Relaxed structures: Fe4IrCoGe2

In Fe4IrCoGe2, one Ge atom in 8 was replaced by Si or As. All runs used one cell of 32 atoms, in which the atoms and the lattice relaxed.

Fe4IrCoGe2 (P-4m2), spin-polarized, relaxed in r2SCAN:
{"group": "P-4m2", "cell": {"a": 4.075, "c": 5.888}, "sites": [["Co", "1b", 0.5, 0.5, 0], ["Fe", "1a", 0, 0, 0], ["Fe", "1c", 0.5, 0.5, 0.5], ["Fe", "2g", 0, 0.5, 0.2362], ["Ge", "2g", 0, 0.5, 0.7631], ["Ir", "1d", 0, 0, 0.5]]}

Si substituting for Ge in Fe4IrCoGe2 (P-4m2), 1 in 8, spin-polarized, relaxed in r2SCAN:
32
Lattice="0 8.1296 0 -8.1394 0 0 4.0697 4.0648 5.8724" pbc="T T T"
Co -6.1 2.032 0.001
Co -2.039 2.032 0.001
Fe 0 4.07 0.006
Fe 0 8.125 0.006
Fe -4.07 2.032 1.375
Fe 0 2.032 1.376
Ge -6.108 4.073 1.392
Ge -2.032 4.073 1.392
Fe -4.07 6.097 1.379
Fe 0 6.097 1.406
Ge -6.108 8.121 1.392
Ge -2.032 8.121 1.392
Ir -4.07 4.051 2.929
Fe -2.029 6.097 2.937
Fe 2.029 6.097 2.937
Ir -4.07 8.144 2.929
Ir 0 4.017 2.965
Ir 0 8.178 2.965
Fe -2.017 10.162 2.953
Fe 2.017 10.162 2.953
Fe -2.035 4.061 4.488
Fe 2.035 4.061 4.488
Ge -4.07 6.097 4.471
Ge 0 6.097 4.469
Fe -2.035 8.134 4.488
Fe 2.035 8.134 4.488
Ge -4.07 10.162 4.498
Si 0 10.162 4.475
Co -2.003 10.162 5.85
Co 2.003 10.162 5.85
Fe 0 8.155 5.854
Fe 0 12.169 5.854

Si substituting for Ge in Fe4IrCoGe2 (P-4m2), 1 in 8, spin-polarized, relaxed in PBEsol:
32
Lattice="0 8.0395 0 -8.0531 0 0 4.0266 4.0198 5.8155" pbc="T T T"
Co -6.037 2.01 0.002
Co -2.017 2.01 0.002
Fe 0 4.025 0.006
Fe 0 8.034 0.006
Fe -4.027 2.01 1.364
Fe 0 2.01 1.372
Ge -6.044 4.023 1.386
Ge -2.009 4.023 1.386
Fe -4.027 6.03 1.359
Fe 0 6.03 1.383
Ge -6.044 8.036 1.386
Ge -2.009 8.036 1.386
Ir -4.027 4.017 2.902
Ir 0 3.986 2.937
Fe -2.007 6.03 2.906
Fe 2.007 6.03 2.906
Ir -4.027 8.042 2.902
Ir 0 8.073 2.937
Fe -1.999 10.049 2.925
Fe 1.999 10.049 2.925
Fe -2.014 4.012 4.444
Fe 2.014 4.012 4.444
Ge -4.027 6.03 4.43
Ge 0 6.03 4.427
Fe -2.014 8.047 4.444
Fe 2.014 8.047 4.444
Ge -4.027 10.049 4.435
Si 0 10.049 4.419
Fe 0 8.064 5.798
Co -1.985 10.049 5.794
Co 1.985 10.049 5.794
Fe 0 12.034 5.798

As substituting for Ge in Fe4IrCoGe2 (P-4m2), 1 in 8, spin-polarized, relaxed in r2SCAN:
32
Lattice="0 8.1495 0 -8.1481 0 0 4.0741 4.0748 5.8927" pbc="T T T"
Co -6.105 2.037 0.006
Co -2.043 2.037 0.006
Fe 0 4.077 -0.001
Fe 0 8.147 -0.001
Fe -4.074 2.037 1.394
Fe 0 2.037 1.374
Ge -6.112 4.077 1.394
Ge -2.036 4.077 1.394
Fe -4.074 6.112 1.414
Fe 0 6.112 1.396
Ge -6.112 8.147 1.394
Ge -2.036 8.147 1.394
Ir -4.074 4.066 2.941
Ir 0 4.064 2.948
Fe -2.034 6.112 2.941
Fe 2.034 6.112 2.941
Ir -4.074 8.158 2.941
Ir 0 8.16 2.948
Fe -2.02 10.187 2.96
Fe 2.02 10.187 2.96
Fe -2.048 4.093 4.499
Fe 2.048 4.093 4.499
Ge -4.074 6.112 4.494
Ge 0 6.112 4.495
Fe -2.048 8.131 4.499
Fe 2.048 8.131 4.499
Ge -4.074 10.187 4.501
As 0 10.187 4.519
Fe 0 8.16 5.885
Co -2.027 10.187 5.882
Co 2.027 10.187 5.882
Fe 0 12.214 5.885

As substituting for Ge in Fe4IrCoGe2 (P-4m2), 1 in 8, spin-polarized, relaxed in PBEsol:
32
Lattice="0 8.0773 0 -8.0689 0 0 4.0344 4.0386 5.8251" pbc="T T T"
Fe 0 0 0
Co -6.043 2.019 0.011
Co -2.026 2.019 0.011
Fe 0 4.038 0
Fe -4.034 2.019 1.371
Fe 0 2.019 1.357
Ge -6.053 4.04 1.385
Ge -2.016 4.04 1.385
Fe -4.034 6.058 1.399
Fe 0 6.058 1.372
Ge -6.053 8.076 1.385
Ge -2.016 8.076 1.385
Ir -4.034 4.022 2.903
Ir 0 4.039 2.913
Fe -6.05 6.058 2.908
Fe -2.019 6.058 2.908
Ir -4.034 8.094 2.903
Ir 0 8.077 2.913
Fe -1.985 10.097 2.942
Fe 1.985 10.097 2.942
Fe -2.032 4.063 4.449
Fe 2.032 4.063 4.449
Ge -4.034 6.058 4.435
Ge 0 6.058 4.44
Fe -2.032 8.053 4.449
Fe 2.032 8.053 4.449
Ge -4.034 10.097 4.443
As 0 10.097 4.446
Fe 0 8.098 5.81
Co -2.006 10.097 5.813
Co 2.006 10.097 5.813
Fe 0 12.095 5.81
